Cubic MgAuSb from first principles

This crystal was derived from MgAgSb (F-43m) by replacing Ag by Au.

How was it computed?
VASP relaxed the cell in PBEsol, with PBE PAW potentials (Mg, Sb, Au), a 520 eV cutoff, Gaussian smearing of 0.1 eV. That geometry also served for all-electron PBEsol+SOC (Elk). A copy was also relaxed with the machine-learned potential PET-MAD-S 1.6 and LDA (Quantum ESPRESSO).

Computing times, on virtual CPUs of a shared Intel Xeon server
Method | k-points | One run
PBEsol (VASP) | 11×11×11 | not given
LDA (Quantum ESPRESSO) | 11×11×11 | 94 s on 1 CPU
PBEsol+SOC (Elk) | 11×11×11 | not given
PET-MAD-S 1.6 | n/a | under 1 s on 1 CPU
One run is the wall time to compute the 3-atom cell from scratch, at fixed geometry with those k-points, plus any analysis of its bands, orbitals and charges, which differs between methods.

The Fermi velocity is from interpolated bands, which at times puts it 10 to 20% too low. The density of states is a broadened average over interpolated bands, and can be 20% or more from the value at the Fermi level itself.

Where are the atoms?
The crystal is cubic (F-43m). Its primitive cell in POSCAR format:
MgAuSb
1.0
0 3.2254 3.2254
3.2254 0 3.2254
3.2254 3.2254 0
Mg Au Sb
1 1 1
Direct
0.5 0.5 0.5
0.75 0.75 0.75
0 0 0

What does the calculation predict?
Property | PBEsol | PBEsol+SOC | PET-MAD-S 1.6 | LDA
Formation energy (eV/atom) | −0.451 | n/a | −0.475 | −0.465
Volume per atom (Å³) | 22.37 | n/a | 22.71 | 21.76
Bulk modulus (GPa) | 80 | n/a | 71 | n/a
Density of states at E_F (states/eV per atom) | 0.18 | 0.18 | n/a | 0.18
Shear modulus (GPa) | 29 | n/a | 29 | n/a
Debye temperature from elasticity (K) | 220 | n/a | 219 | n/a
Highest phonon at Γ (cm⁻¹) | 198 | n/a | 193 | n/a
Mean Fermi velocity (10⁵ m/s) | 7.1 | 6.5 | n/a | 7.1

It has no band gap in PBEsol.

What is known of its stability?
At 0 K, PBEsol finds no imaginary vibration at the zone centre.